Relaxed structures: Co4NiAg3

In Co4NiAg3, one Ni atom in 4 was replaced by Fe or Au. All runs used one cell of 32 atoms, in which the atoms and the lattice relaxed.

Co4NiAg3 (Pmm2), spin-polarized, relaxed in r2SCAN:
{"group": "Pmm2", "cell": {"a": 2.625, "b": 8.406, "c": 4.906}, "sites": [["Ag", "1b", 0, 0.5, 0.318], ["Ag", "2h", 0.5, 0.2301, 0.1563], ["Co", "1a", 0, 0, 0.4107], ["Co", "1d", 0.5, 0.5, 0.7978], ["Co", "2g", 0, 0.2476, 0.6719], ["Ni", "1c", 0.5, 0, 0.817]]}

Co4NiAg3 (Pmm2), spin-polarized, relaxed in PBEsol:
{"group": "Pmm2", "cell": {"a": 2.601, "b": 8.396, "c": 4.749}, "sites": [["Ag", "1b", 0, 0.5, 0.3278], ["Ag", "2h", 0.5, 0.2337, 0.1556], ["Co", "1a", 0, 0, 0.3953], ["Co", "1d", 0.5, 0.5, 0.8101], ["Co", "2g", 0, 0.2453, 0.6689], ["Ni", "1c", 0.5, 0, 0.8179]]}

Fe substituting for Ni in Co4NiAg3 (Pmm2), 1 in 4, spin-polarized, relaxed in r2SCAN:
{"group": "Amm2", "cell": {"a": 8.425, "b": 10.598, "c": 9.771}, "sites": [["Ag", "4c", 0.2325, 0, 0.0462], ["Ag", "4c", 0.2337, 0, 0.5473], ["Ag", "4e", 0.5, 0.125, 0.4659], ["Ag", "4e", 0.5, 0.1256, 0.9604], ["Ag", "8f", 0.2305, 0.2498, 0.5469], ["Co", "2b", 0.5, 0, 0.2243], ["Co", "2b", 0.5, 0, 0.7267], ["Co", "4d", 0, 0.1222, 0.4219], ["Co", "4d", 0, 0.1253, 0.9226], ["Co", "4e", 0.5, 0.2398, 0.2218], ["Co", "8f", 0.2442, 0.1276, 0.7888], ["Co", "8f", 0.2453, 0.1246, 0.2908], ["Fe", "2a", 0, 0, 0.7225], ["Ni", "2a", 0, 0, 0.2148], ["Ni", "4d", 0, 0.2435, 0.2169]]}

Fe substituting for Ni in Co4NiAg3 (Pmm2), 1 in 4, spin-polarized, relaxed in PBEsol:
{"group": "Amm2", "cell": {"a": 8.4, "b": 10.436, "c": 9.478}, "sites": [["Ag", "4c", 0.2334, 0, 0.0465], ["Ag", "4c", 0.2363, 0, 0.547], ["Ag", "4e", 0.5, 0.1249, 0.9602], ["Ag", "4e", 0.5, 0.1254, 0.4593], ["Ag", "8f", 0.234, 0.2497, 0.5471], ["Co", "2b", 0.5, 0, 0.2188], ["Co", "2b", 0.5, 0, 0.7186], ["Co", "4d", 0, 0.1233, 0.4297], ["Co", "4d", 0, 0.126, 0.9283], ["Co", "4e", 0.5, 0.2497, 0.2184], ["Co", "8f", 0.2444, 0.1251, 0.2905], ["Co", "8f", 0.2447, 0.1254, 0.7907], ["Fe", "2a", 0, 0, 0.7219], ["Ni", "2a", 0, 0, 0.2163], ["Ni", "4d", 0, 0.2457, 0.2163]]}

Au substituting for Ni in Co4NiAg3 (Pmm2), 1 in 4, spin-polarized, relaxed in r2SCAN:
{"group": "Amm2", "cell": {"a": 8.54, "b": 10.566, "c": 9.776}, "sites": [["Ag", "4c", 0.2252, 0, 0.0407], ["Ag", "4c", 0.2467, 0, 0.5439], ["Ag", "4e", 0.5, 0.1238, 0.9731], ["Ag", "4e", 0.5, 0.1279, 0.4559], ["Ag", "8f", 0.2341, 0.2489, 0.5489], ["Au", "2a", 0, 0, 0.7097], ["Co", "2b", 0.5, 0, 0.2247], ["Co", "2b", 0.5, 0, 0.7299], ["Co", "4d", 0, 0.1197, 0.4241], ["Co", "4d", 0, 0.1419, 0.9254], ["Co", "4e", 0.5, 0.2388, 0.7226], ["Co", "8f", 0.2432, 0.1206, 0.2894], ["Co", "8f", 0.2547, 0.1322, 0.7919], ["Ni", "2a", 0, 0, 0.2144], ["Ni", "4d", 0, 0.241, 0.2146]]}

Au substituting for Ni in Co4NiAg3 (Pmm2), 1 in 4, spin-polarized, relaxed in PBEsol:
{"group": "Amm2", "cell": {"a": 8.484, "b": 10.498, "c": 9.466}, "sites": [["Ag", "4c", 0.224, 0, 0.0398], ["Ag", "4c", 0.2415, 0, 0.5431], ["Ag", "4e", 0.5, 0.1233, 0.9665], ["Ag", "4e", 0.5, 0.1257, 0.458], ["Ag", "8f", 0.2404, 0.2491, 0.5485], ["Au", "2a", 0, 0, 0.7187], ["Co", "2b", 0.5, 0, 0.2189], ["Co", "2b", 0.5, 0, 0.7221], ["Co", "4d", 0, 0.127, 0.4299], ["Co", "4d", 0, 0.1465, 0.9327], ["Co", "4e", 0.5, 0.2475, 0.7217], ["Co", "8f", 0.2442, 0.1237, 0.2889], ["Co", "8f", 0.2532, 0.1347, 0.7921], ["Ni", "2a", 0, 0, 0.2203], ["Ni", "4d", 0, 0.2392, 0.2092]]}
